Computed properties of TiV3O8 (C222)

This crystal was modelled from TiO2 (I41/amd) by replacing 75% of the Ti by V in an ordered pattern.

How was it computed?
Structure relaxed by r2SCAN in the program VASP. Relaxed separately: PBEsol (VASP) and the machine-learned potential CHGNet 0.3.0.

Computing times, on virtual CPUs of a shared Intel Xeon server
Method | k-points | One run
r2SCAN (VASP) | 7×6×7 | 3.6 min on 12 CPUs
PBEsol (VASP) | 7×6×7 | 3.4 min on 4 CPUs
HLE17 (VASP) | 7×6×7 | 44 min on 4 CPUs
CHGNet 0.3.0 | n/a | under 1 s on 1 CPU
One run is the wall time to compute the 12-atom cell from scratch, at fixed geometry with those k-points, plus any analysis of its bands, orbitals and charges, which differs between methods.

A machine-learned potential finds that this structure, once disturbed, distorts and gains at least 17 meV per atom. r2SCAN tends to overstate a metal's moments. r2SCAN often misses the gap of magnetic compounds like this one. The density of states is a broadened average over interpolated bands, and can be 20% or more from the value at the Fermi level itself. The spins were started parallel, and another order may lie lower.

What does the calculation predict?
Property | Method and value
Formation energy (eV/atom) | r2SCAN gives −2.789, PBEsol gives −2.592
Spin moment per atom (μB) | r2SCAN gives 0.25, PBEsol gives 0.25
Volume per atom (Å³) | r2SCAN gives 10.96, PBEsol gives 10.80, CHGNet 0.3.0 gives 11.56
Density of states within 0.4 eV of E_F (states/eV per atom) | r2SCAN gives 0.45, PBEsol gives 0.55

It has no band gap in r2SCAN, and the states at the Fermi level are mainly V d. PBEsol+DMFT in the program w2dynamics has no result, as it moved more charge than its fixed density allows.

What is known of its stability?
At 0 K, CHGNet 0.3.0 finds it unstable, with imaginary vibration at the zone centre (down to 365i cm⁻¹).

Where are the atoms?
{"space_group": "C222 (No. 21)", "abc_angstrom": [5.334, 9.262, 5.325], "angles": [90, 90, 90], "sites": [["O", "4h", 0, 0.2133, 0.5], ["O", "4g", 0, 0.293, 0], ["O", "8l", 0.2506, 0.0435, 0.248], ["V", "4k", 0.25, 0.25, 0.2522], ["V", "2b", 0, 0.5, 0], ["Ti", "2d", 0, 0, 0.5]]}